Relaxed structures: Sr3Fe2CoO9

In Sr3Fe2CoO9, one Sr atom in 9 (site 2 of 2) was replaced by K or Ca. All runs used one cell of 45 atoms, in which the atoms and the lattice relaxed.

K substituting for Sr (site 2 of 2) in Sr3Fe2CoO9 (P-3m1), 1 in 9, spin-polarized, relaxed in r2SCAN (doubtful: the cells may differ in a second way, such as a distortion that only some of them made, so their differences needn't come from the stated change):
{"group": "R3", "cell": {"a": 9.369, "c": 19.847}, "sites": [["Co", "9b", 0.0003, 0.6682, 0.8334], ["Fe", "3a", 0, 0, 0.057], ["Fe", "3a", 0, 0, 0.3893], ["Fe", "3a", 0, 0, 0.7212], ["Fe", "9b", 0.0012, 0.3296, 0.9444], ["K", "3a", 0, 0, 0.8899], ["O", "9b", 0.0001, 0.8265, 0.7793], ["O", "9b", 0.0002, 0.1711, 0.0021], ["O", "9b", 0.006, 0.1694, 0.3315], ["O", "9b", 0.0101, 0.4967, 0.2243], ["O", "9b", 0.1565, 0.8216, 0.22], ["O", "9b", 0.1624, 0.3413, 0.8904], ["O", "9b", 0.1633, 0.1613, 0.441], ["O", "9b", 0.1639, 0.163, 0.1096], ["O", "9b", 0.1682, 0.4977, 0.3348], ["Sr", "3a", 0, 0, 0.222], ["Sr", "3a", 0, 0, 0.555], ["Sr", "9b", 0.001, 0.3342, 0.1115], ["Sr", "9b", 0.0016, 0.6705, 0.9996]]}

K substituting for Sr (site 2 of 2) in Sr3Fe2CoO9 (P-3m1), 1 in 9, spin-polarized, relaxed in PBEsol:
{"group": "R3", "cell": {"a": 9.247, "c": 19.631}, "sites": [["Co", "9b", 0.0005, 0.6693, 0.8336], ["Fe", "3a", 0, 0, 0.0558], ["Fe", "3a", 0, 0, 0.3899], ["Fe", "3a", 0, 0, 0.7237], ["Fe", "9b", 0.0015, 0.3345, 0.6096], ["K", "3a", 0, 0, 0.8894], ["O", "9b", 0.0005, 0.8329, 0.7751], ["O", "9b", 0.0006, 0.8358, 0.1107], ["O", "9b", 0.0018, 0.1672, 0.3335], ["O", "9b", 0.0049, 0.5003, 0.2229], ["O", "9b", 0.1633, 0.4963, 0.6691], ["O", "9b", 0.1651, 0.164, 0.4435], ["O", "9b", 0.1658, 0.3334, 0.2229], ["O", "9b", 0.1662, 0.3383, 0.8898], ["O", "9b", 0.1669, 0.0014, 0.6664], ["Sr", "3a", 0, 0, 0.2227], ["Sr", "3a", 0, 0, 0.5563], ["Sr", "9b", 0.0004, 0.6681, 0.9995], ["Sr", "9b", 0.0008, 0.3336, 0.4441]]}

K substituting for Sr (site 2 of 2) in Sr3Fe2CoO9 (P-3m1), 1 in 9, spin-polarized, relaxed in r2SCAN+rVV10 (doubtful: the cells may differ in a second way, such as a distortion that only some of them made, so their differences needn't come from the stated change):
{"group": "R3", "cell": {"a": 9.311, "c": 19.73}, "sites": [["Co", "9b", 0.0018, 0.6668, 0.5002], ["Fe", "3a", 0, 0, 0.0565], ["Fe", "3a", 0, 0, 0.3894], ["Fe", "3a", 0, 0, 0.7225], ["Fe", "9b", 0.0007, 0.3306, 0.9438], ["K", "3a", 0, 0, 0.8898], ["O", "9b", 0, 0.1708, 0.002], ["O", "9b", 0.0003, 0.8296, 0.7779], ["O", "9b", 0.0044, 0.1685, 0.3321], ["O", "9b", 0.0082, 0.4974, 0.2238], ["O", "9b", 0.1603, 0.8259, 0.2211], ["O", "9b", 0.1638, 0.1628, 0.442], ["O", "9b", 0.1639, 0.3401, 0.89], ["O", "9b", 0.1642, 0.1635, 0.1098], ["O", "9b", 0.1676, 0.0031, 0.6679], ["Sr", "3a", 0, 0, 0.2218], ["Sr", "3a", 0, 0, 0.5554], ["Sr", "9b", 0.0006, 0.3338, 0.1114], ["Sr", "9b", 0.0011, 0.6699, 0.9995]]}

Ca substituting for Sr (site 2 of 2) in Sr3Fe2CoO9 (P-3m1), 1 in 9, spin-polarized, relaxed in r2SCAN:
{"group": "R3", "cell": {"a": 9.312, "c": 19.754}, "sites": [["Ca", "3a", 0, 0, 0.2227], ["Co", "9b", 0.0008, 0.6673, 0.8334], ["Fe", "3a", 0, 0, 0.0577], ["Fe", "3a", 0, 0, 0.3894], ["Fe", "3a", 0, 0, 0.7229], ["Fe", "9b", 0.0014, 0.3342, 0.9434], ["O", "9b", 0.0008, 0.4971, 0.223], ["O", "9b", 0.001, 0.1678, 0.0005], ["O", "9b", 0.0013, 0.8344, 0.7786], ["O", "9b", 0.0015, 0.1655, 0.3314], ["O", "9b", 0.0025, 0.5034, 0.8885], ["O", "9b", 0.1642, 0.1627, 0.1116], ["O", "9b", 0.1653, 0.1651, 0.4428], ["O", "9b", 0.1658, 0.3371, 0.8896], ["O", "9b", 0.1676, 0.4989, 0.3336], ["Sr", "3a", 0, 0, 0.5552], ["Sr", "3a", 0, 0, 0.8899], ["Sr", "9b", 0.0001, 0.3346, 0.7778], ["Sr", "9b", 0.0003, 0.6661, 0.6665]]}

Ca substituting for Sr (site 2 of 2) in Sr3Fe2CoO9 (P-3m1), 1 in 9, spin-polarized, relaxed in PBEsol:
{"group": "R3", "cell": {"a": 9.237, "c": 19.594}, "sites": [["Ca", "3a", 0, 0, 0.8911], ["Co", "9b", 0.0011, 0.6668, 0.5], ["Fe", "3a", 0, 0, 0.0565], ["Fe", "3a", 0, 0, 0.3902], ["Fe", "3a", 0, 0, 0.7243], ["Fe", "9b", 0.0001, 0.3323, 0.9431], ["O", "9b", 0, 0.4981, 0.8896], ["O", "9b", 0.0003, 0.1646, 0.9987], ["O", "9b", 0.001, 0.8355, 0.4439], ["O", "9b", 0.0011, 0.1676, 0.6669], ["O", "9b", 0.0035, 0.5001, 0.5561], ["O", "9b", 0.1638, 0.1633, 0.7781], ["O", "9b", 0.1655, 0.1647, 0.1101], ["O", "9b", 0.1666, 0.3366, 0.5563], ["O", "9b", 0.1671, 0.499, 0.9998], ["Sr", "3a", 0, 0, 0.2228], ["Sr", "3a", 0, 0, 0.5565], ["Sr", "9b", 0.0001, 0.6666, 0.3331], ["Sr", "9b", 0.0002, 0.3337, 0.4439]]}

Ca substituting for Sr (site 2 of 2) in Sr3Fe2CoO9 (P-3m1), 1 in 9, spin-polarized, relaxed in r2SCAN+rVV10:
{"group": "R3", "cell": {"a": 9.282, "c": 19.686}, "sites": [["Ca", "3a", 0, 0, 0.8892], ["Co", "9b", 0.0006, 0.6672, 0.5001], ["Fe", "3a", 0, 0, 0.0561], ["Fe", "3a", 0, 0, 0.3897], ["Fe", "3a", 0, 0, 0.7244], ["Fe", "9b", 0.0014, 0.3342, 0.61], ["O", "9b", 0.0007, 0.4974, 0.8896], ["O", "9b", 0.0008, 0.1675, 0.6671], ["O", "9b", 0.0012, 0.8343, 0.4451], ["O", "9b", 0.0015, 0.1655, 0.9981], ["O", "9b", 0.0027, 0.5035, 0.5553], ["O", "9b", 0.1644, 0.1631, 0.7782], ["O", "9b", 0.1654, 0.1651, 0.1096], ["O", "9b", 0.1658, 0.337, 0.5562], ["O", "9b", 0.1676, 0.4989, 0.0002], ["Sr", "3a", 0, 0, 0.2219], ["Sr", "3a", 0, 0, 0.5566], ["Sr", "9b", 0.0003, 0.3346, 0.4445], ["Sr", "9b", 0.0004, 0.6662, 0.3332]]}
